Relaxed structures: Ti5MoCo4

In Ti5MoCo4, every Ti atom was replaced by Nb or Ta. Each began in the structure of Ti5MoCo4, and the atoms and the lattice relaxed within its symmetry.

Ti5MoCo4 (P4/mmm), relaxed in SOGGA (VASP):
{"group": "P4/mmm", "cell": {"a": 3.001, "c": 14.507}, "sites": [["Co", "2h", 0.5, 0.5, 0.0966], ["Co", "2h", 0.5, 0.5, 0.2883], ["Mo", "1d", 0.5, 0.5, 0.5], ["Ti", "1a", 0, 0, 0], ["Ti", "2g", 0, 0, 0.195], ["Ti", "2g", 0, 0, 0.3928]]}

Nb5MoCo4 (P4/mmm), relaxed in SOGGA (VASP):
{"group": "P4/mmm", "cell": {"a": 3.165, "c": 14.136}, "sites": [["Co", "2h", 0.5, 0.5, 0.0955], ["Co", "2h", 0.5, 0.5, 0.2868], ["Mo", "1d", 0.5, 0.5, 0.5], ["Nb", "1a", 0, 0, 0], ["Nb", "2g", 0, 0, 0.1903], ["Nb", "2g", 0, 0, 0.391]]}

Ta5MoCo4 (P4/mmm), relaxed in PBEsol (VASP):
{"group": "P4/mmm", "cell": {"a": 3.16, "c": 14.328}, "sites": [["Co", "2h", 0.5, 0.5, 0.0958], ["Co", "2h", 0.5, 0.5, 0.2871], ["Mo", "1d", 0.5, 0.5, 0.5], ["Ta", "1a", 0, 0, 0], ["Ta", "2g", 0, 0, 0.1925], ["Ta", "2g", 0, 0, 0.3919]]}

Ta5MoCo4 (P4/mmm), relaxed in SOGGA (VASP):
{"group": "P4/mmm", "cell": {"a": 3.151, "c": 14.321}, "sites": [["Co", "2h", 0.5, 0.5, 0.0959], ["Co", "2h", 0.5, 0.5, 0.2875], ["Mo", "1d", 0.5, 0.5, 0.5], ["Ta", "1a", 0, 0, 0], ["Ta", "2g", 0, 0, 0.1925], ["Ta", "2g", 0, 0, 0.3919]]}
